Relaxed structures: Hf3Ta4NbC8

In Hf3Ta4NbC8, one Ta atom in 8 (site 1 of 3) was replaced by Sc, Zr or Bi. All runs used one cell of 32 atoms, in which the atoms and the lattice relaxed.

Hf3Ta4NbC8 (P2/m), relaxed in r2SCAN:
{"group": "P2/m", "cell": {"a": 6.408, "b": 3.198, "c": 9.046, "beta": 90.09}, "sites": [["C", "2m", 0.2427, 0, 0.0031], ["C", "2m", 0.2459, 0, 0.4969], ["C", "2n", 0.006, 0.5, 0.2499], ["C", "2n", 0.4934, 0.5, 0.2518], ["Hf", "1e", 0.5, 0.5, 0], ["Hf", "2m", 0.2504, 0, 0.7479], ["Nb", "1h", 0.5, 0.5, 0.5], ["Ta", "1b", 0, 0.5, 0], ["Ta", "1f", 0, 0.5, 0.5], ["Ta", "2m", 0.2505, 0, 0.2529]]}

Hf3Ta4NbC8 (P2/m), relaxed in PBEsol:
{"group": "P2/m", "cell": {"a": 6.368, "b": 3.179, "c": 8.991, "beta": 90.1}, "sites": [["C", "2m", 0.2431, 0, 0.0031], ["C", "2m", 0.2469, 0, 0.4971], ["C", "2n", 0.0058, 0.5, 0.25], ["C", "2n", 0.4935, 0.5, 0.2521], ["Hf", "1e", 0.5, 0.5, 0], ["Hf", "2m", 0.2503, 0, 0.7484], ["Nb", "1h", 0.5, 0.5, 0.5], ["Ta", "1b", 0, 0.5, 0], ["Ta", "1f", 0, 0.5, 0.5], ["Ta", "2m", 0.2502, 0, 0.2522]]}

Sc substituting for Ta (site 1 of 3) in Hf3Ta4NbC8 (P2/m), 1 in 8, relaxed in r2SCAN:
32
Lattice="0 -6.4058 0 6.4158 0 -0.0021 -0.0029 3.2029 9.0693" pbc="T T T"
C 1.558 -3.203 0.039
C 4.869 -3.203 0.019
C 1.556 0 0.033
C 0.042 -4.805 2.27
C 3.162 -4.806 2.285
Ta 1.6 -3.203 2.295
Hf 4.812 -3.203 2.299
C 0.042 -1.601 2.27
C 3.162 -1.6 2.285
Ta 1.606 0 2.29
Hf 4.817 0 2.262
C 1.579 -3.203 4.504
Nb 3.213 -1.599 4.55
C 1.58 0 4.495
C 4.837 0 4.524
Nb 3.213 1.599 4.55
C 4.834 -3.203 4.558
Ta 6.404 -1.596 4.555
Ta 6.404 1.596 4.555
Hf 1.601 -3.203 6.778
Ta 4.796 -3.203 6.772
C 3.223 -1.632 6.779
C 6.397 -1.625 6.801
Hf 1.609 0 6.778
Sc 4.811 0 6.787
C 3.223 1.632 6.779
C 6.397 1.625 6.801
C 4.856 -3.203 9.047
Ta 6.409 -1.597 9.034
Ta 6.409 1.597 9.034
Hf 3.207 -1.6 9.055
Hf 3.207 1.6 9.055

Sc substituting for Ta (site 1 of 3) in Hf3Ta4NbC8 (P2/m), 1 in 8, relaxed in PBEsol:
32
Lattice="0 -6.3664 0 6.3749 0 -0.0022 -0.0031 3.1832 9.0118" pbc="T T T"
C 1.55 -3.183 0.039
C 4.835 -3.183 0.014
C 1.549 0 0.032
Hf 4.784 0 2.246
C 0.039 -4.775 2.255
C 3.143 -4.776 2.273
Ta 1.591 -3.183 2.273
Hf 4.781 -3.183 2.281
C 0.039 -1.591 2.255
C 3.143 -1.59 2.273
Ta 1.595 0 2.267
C 1.574 -3.183 4.479
C 4.798 -3.183 4.528
Nb 3.19 -1.589 4.519
Ta 6.367 -1.587 4.523
C 1.575 0 4.47
C 4.8 0 4.5
Nb 3.19 1.589 4.519
Ta 6.367 1.587 4.523
Hf 1.59 -3.183 6.741
Ta 4.769 -3.183 6.735
C 3.204 -1.619 6.733
Hf 1.596 0 6.74
Sc 4.781 0 6.745
C 3.204 1.619 6.733
C 6.354 -1.612 6.755
C 6.354 1.612 6.755
C 4.823 -3.183 8.989
Hf 3.187 -1.589 9
Ta 6.368 -1.587 8.984
Hf 3.187 1.589 9
Ta 6.368 1.587 8.984

Zr substituting for Ta (site 1 of 3) in Hf3Ta4NbC8 (P2/m), 1 in 8, relaxed in r2SCAN:
32
Lattice="0 -6.4166 0 6.4277 0 -0.0034 -0.0049 3.2083 9.0783" pbc="T T T"
Hf 3.211 -4.814 0.001
C 1.559 -3.208 0.036
C 4.874 -3.208 0.02
Hf 3.211 -1.602 0.001
C 1.559 0 0.033
C 0.04 -4.813 2.269
C 3.169 -4.813 2.285
Ta 1.607 -3.208 2.299
Hf 4.818 -3.208 2.298
C 0.04 -1.604 2.269
C 3.169 -1.603 2.285
Ta 1.61 0 2.295
Hf 4.82 0 2.273
Ta 0.001 -4.809 4.537
Nb 3.205 -4.805 4.534
C 1.579 -3.208 4.508
Ta 0.001 -1.608 4.537
Nb 3.205 -1.612 4.534
C 1.579 0 4.5
C 4.847 0 4.515
C 4.844 -3.208 4.562
Hf 1.602 -3.208 6.785
Ta 4.808 -3.208 6.778
C 3.224 -1.637 6.791
C 6.412 -1.633 6.809
Hf 1.608 0 6.786
Zr 4.818 0 6.783
C 3.224 1.637 6.791
C 6.412 1.633 6.809
C 4.865 -3.208 9.051
Ta -0.003 -1.605 9.076
Ta -0.003 1.605 9.076

Zr substituting for Ta (site 1 of 3) in Hf3Ta4NbC8 (P2/m), 1 in 8, relaxed in PBEsol:
32
Lattice="0 -6.3769 0 6.3862 0 -0.0036 -0.0051 3.1885 9.0221" pbc="T T T"
Hf 3.191 -4.784 0.001
C 1.552 -3.188 0.036
C 4.84 -3.188 0.017
Hf 3.191 -1.593 0.001
C 1.552 0 0.032
C 0.039 -4.783 2.255
C 3.149 -4.783 2.274
Ta 1.596 -3.188 2.277
Hf 4.788 -3.188 2.28
C 0.039 -1.594 2.255
C 3.149 -1.594 2.274
Ta 1.598 0 2.272
Hf 4.79 0 2.254
Ta 0 -4.781 4.511
Nb 3.186 -4.779 4.507
C 1.574 -3.188 4.482
C 4.807 -3.188 4.533
Ta 0 -1.596 4.511
Nb 3.186 -1.598 4.507
C 1.575 0 4.475
C 4.809 0 4.489
Hf 1.591 -3.188 6.748
Ta 4.779 -3.188 6.742
C 3.203 -1.625 6.745
Hf 1.596 0 6.749
Zr 4.787 0 6.746
C 3.203 1.625 6.745
C 6.37 -1.621 6.764
C 6.37 1.621 6.764
C 4.83 -3.188 8.995
Ta -0.004 -1.595 9.02
Ta -0.004 1.595 9.02

Bi substituting for Ta (site 1 of 3) in Hf3Ta4NbC8 (P2/m), 1 in 8, relaxed in r2SCAN:
32
Lattice="0 -6.4798 0 6.4573 0 0.0042 0.006 3.2399 9.125" pbc="T T T"
Hf 3.225 -4.869 0.032
C 1.581 -3.24 0.03
Hf 3.225 -1.61 0.032
C 1.58 0 0.035
Ta 0.024 -4.872 0.073
C 4.921 -3.24 0.091
Ta 0.024 -1.608 0.073
C 0.036 -4.863 2.283
C 3.195 -4.863 2.301
Ta 1.62 -3.24 2.307
Hf 4.837 -3.24 2.341
C 0.036 -1.617 2.283
C 3.195 -1.617 2.301
Ta 1.623 0 2.303
Hf 4.837 0 2.286
Ta 0.053 -4.827 4.5
Nb 3.168 -4.81 4.526
C 1.591 -3.24 4.542
Ta 0.053 -1.653 4.5
Nb 3.168 -1.67 4.526
C 1.593 0 4.529
C 4.884 0 4.498
C 4.869 -3.24 4.59
Hf 1.608 -3.24 6.842
Ta 4.853 -3.24 6.806
C 0.017 -1.696 6.837
C 3.205 -1.709 6.809
Hf 1.595 0 6.823
Bi 4.828 0 6.827
C 0.017 1.696 6.837
C 3.205 1.709 6.809
C 4.904 -3.24 9.108

Bi substituting for Ta (site 1 of 3) in Hf3Ta4NbC8 (P2/m), 1 in 8, relaxed in PBEsol:
32
Lattice="0 -6.4396 0 6.4159 0 0.0049 0.007 3.2198 9.0693" pbc="T T T"
Hf 3.203 -4.839 0.031
C 1.572 -3.22 0.031
Hf 3.203 -1.6 0.031
C 1.571 0 0.032
Ta 0.024 -4.843 0.062
C 4.887 -3.22 0.091
Ta 0.024 -1.596 0.062
C 0.036 -4.832 2.27
C 3.174 -4.832 2.289
Ta 1.608 -3.22 2.293
Hf 4.809 -3.22 2.325
C 0.036 -1.608 2.27
C 3.174 -1.607 2.289
Ta 1.611 0 2.283
Hf 4.809 0 2.263
Ta 0.045 -4.8 4.48
Nb 3.158 -4.789 4.501
C 1.587 -3.22 4.514
Nb 3.158 -1.651 4.501
Ta 0.045 -1.64 4.48
C 1.588 0 4.502
C 4.844 0 4.474
C 4.833 -3.22 4.562
Hf 1.599 -3.22 6.799
Ta 4.82 -3.22 6.773
C 0.019 -1.684 6.796
C 3.184 -1.697 6.765
Hf 1.589 0 6.784
Bi 4.796 0 6.797
C 0.019 1.684 6.796
C 3.184 1.697 6.765
C 4.87 -3.22 9.05
